Relaxed structures: In8Te2Se3S3

A uniaxial stress strained In8Te2Se3S3 along [1-100]. Positive strain is tensile. The atoms and the rest of the lattice relaxed, so that the only stress is the imposed one.

In8Te2Se3S3 (P3m1), relaxed in PBE+D3(BJ) (VASP):
{"group": "P3m1", "cell": {"a": 4.052, "c": 33.394}, "sites": [["In", "1a", 0, 0, 0.3279], ["In", "1a", 0, 0, 0.4118], ["In", "1a", 0, 0, 0.8313], ["In", "1a", 0, 0, 0.9154], ["In", "1c", "2/3", "1/3", 0.0861], ["In", "1c", "2/3", "1/3", 0.1694], ["In", "1c", "2/3", "1/3", 0.5898], ["In", "1c", "2/3", "1/3", 0.6731], ["S", "1c", "2/3", "1/3", 0.2957], ["S", "1c", "2/3", "1/3", 0.7991], ["S", "1c", "2/3", "1/3", 0.948], ["Se", "1a", 0, 0, 0.2076], ["Se", "1a", 0, 0, 0.7113], ["Se", "1c", "2/3", "1/3", 0.4503], ["Te", "1a", 0, 0, 0.0399], ["Te", "1a", 0, 0, 0.5435]]}

In8Te2Se3S3 (P3m1), -1.6% uniaxial strain along [1-100], relaxed in PBE+D3(BJ) (VASP):
{"group": "Cm", "cell": {"a": 6.906, "b": 4.071, "c": 33.529, "beta": 90.01}, "sites": [["In", "2a", 0.0003, 0, 0.5883], ["In", "2a", 0.166, 0.5, 0.4102], ["In", "2a", 0.166, 0.5, 0.9137], ["In", "2a", 0.1675, 0.5, 0.8308], ["In", "2a", 0.1676, 0.5, 0.3272], ["In", "2a", 0.4991, 0.5, 0.6718], ["In", "2a", 0.4995, 0.5, 0.0848], ["In", "2a", 0.4995, 0.5, 0.1685], ["S", "2a", 0.1635, 0.5, 0.7043], ["S", "2a", 0.1638, 0.5, 0.0519], ["S", "2a", 0.1638, 0.5, 0.201], ["Se", "2a", 0.0035, 0, 0.7924], ["Se", "2a", 0.0035, 0, 0.2888], ["Se", "2a", 0.1642, 0.5, 0.5496], ["Te", "2a", 0.0027, 0, 0.4566], ["Te", "2a", 0.0028, 0, 0.9601]]}

In8Te2Se3S3 (P3m1), -0.8% uniaxial strain along [1-100], relaxed in PBE+D3(BJ) (VASP):
{"group": "Cm", "cell": {"a": 6.962, "b": 4.061, "c": 33.465, "beta": 90.01}, "sites": [["In", "2a", 0.0002, 0, 0.5882], ["In", "2a", 0.1663, 0.5, 0.9139], ["In", "2a", 0.1664, 0.5, 0.4102], ["In", "2a", 0.1671, 0.5, 0.8307], ["In", "2a", 0.1671, 0.5, 0.3271], ["In", "2a", 0.4996, 0.5, 0.6719], ["In", "2a", 0.4997, 0.5, 0.0847], ["In", "2a", 0.4997, 0.5, 0.1686], ["S", "2a", 0.1651, 0.5, 0.7043], ["S", "2a", 0.1652, 0.5, 0.052], ["S", "2a", 0.1653, 0.5, 0.2009], ["Se", "2a", 0.0017, 0, 0.7924], ["Se", "2a", 0.0017, 0, 0.2888], ["Se", "2a", 0.1655, 0.5, 0.5497], ["Te", "2a", 0.0013, 0, 0.9601], ["Te", "2a", 0.0013, 0, 0.4565]]}

In8Te2Se3S3 (P3m1), +0.8% uniaxial strain along [1-100], relaxed in PBE+D3(BJ) (VASP):
{"group": "Cm", "cell": {"a": 7.075, "b": 4.044, "c": 33.318, "beta": 90.0}, "sites": [["In", "2a", 0.0003, 0, 0.4119], ["In", "2a", 0.333, 0, 0.5897], ["In", "2a", 0.333, 0, 0.086], ["In", "2a", 0.3337, 0, 0.6733], ["In", "2a", 0.3337, 0, 0.1695], ["In", "2a", 0.4996, 0.5, 0.3277], ["In", "2a", 0.4997, 0.5, 0.8312], ["In", "2a", 0.4997, 0.5, 0.9155], ["S", "2a", 0.3319, 0, 0.2957], ["S", "2a", 0.332, 0, 0.7992], ["S", "2a", 0.332, 0, 0.9479], ["Se", "2a", 0.0016, 0, 0.7113], ["Se", "2a", 0.0016, 0, 0.2076], ["Se", "2a", 0.3323, 0, 0.4502], ["Te", "2a", 0.0012, 0, 0.5436], ["Te", "2a", 0.0013, 0, 0.0399]]}

In8Te2Se3S3 (P3m1), +1.6% uniaxial strain along [1-100], relaxed in PBE+D3(BJ) (VASP):
{"group": "Cm", "cell": {"a": 7.131, "b": 4.036, "c": 33.237, "beta": 90.0}, "sites": [["In", "2a", 0.0003, 0, 0.5881], ["In", "2a", 0.3328, 0, 0.4103], ["In", "2a", 0.3329, 0, 0.9141], ["In", "2a", 0.3342, 0, 0.3266], ["In", "2a", 0.3342, 0, 0.8303], ["In", "2a", 0.4991, 0.5, 0.6725], ["In", "2a", 0.4994, 0.5, 0.1689], ["In", "2a", 0.4994, 0.5, 0.0844], ["S", "2a", 0.3305, 0, 0.7043], ["S", "2a", 0.3307, 0, 0.2008], ["S", "2a", 0.3307, 0, 0.0522], ["Se", "2a", 0.0032, 0, 0.2886], ["Se", "2a", 0.0032, 0, 0.7924], ["Se", "2a", 0.3311, 0, 0.5499], ["Te", "2a", 0.0024, 0, 0.4564], ["Te", "2a", 0.0025, 0, 0.9601]]}

In8Te2Se3S3 (P3m1), +1.6% uniaxial strain along [1-100], other dimensions held, relaxed in PBE+D3(BJ) (VASP):
{"group": "Cm", "cell": {"a": 7.131, "b": 4.052, "c": 33.394, "beta": 90.0}, "sites": [["In", "2a", 0.0002, 0, 0.5882], ["In", "2a", 0.3328, 0, 0.4102], ["In", "2a", 0.3329, 0, 0.914], ["In", "2a", 0.334, 0, 0.3267], ["In", "2a", 0.334, 0, 0.8305], ["In", "2a", 0.4993, 0.5, 0.6723], ["In", "2a", 0.4996, 0.5, 0.1688], ["In", "2a", 0.4996, 0.5, 0.0846], ["S", "2a", 0.3311, 0, 0.7039], ["S", "2a", 0.3313, 0, 0.2004], ["S", "2a", 0.3313, 0, 0.0525], ["Se", "2a", 0.0025, 0, 0.289], ["Se", "2a", 0.0025, 0, 0.7928], ["Se", "2a", 0.3316, 0, 0.5502], ["Te", "2a", 0.0019, 0, 0.456], ["Te", "2a", 0.002, 0, 0.9597]]}
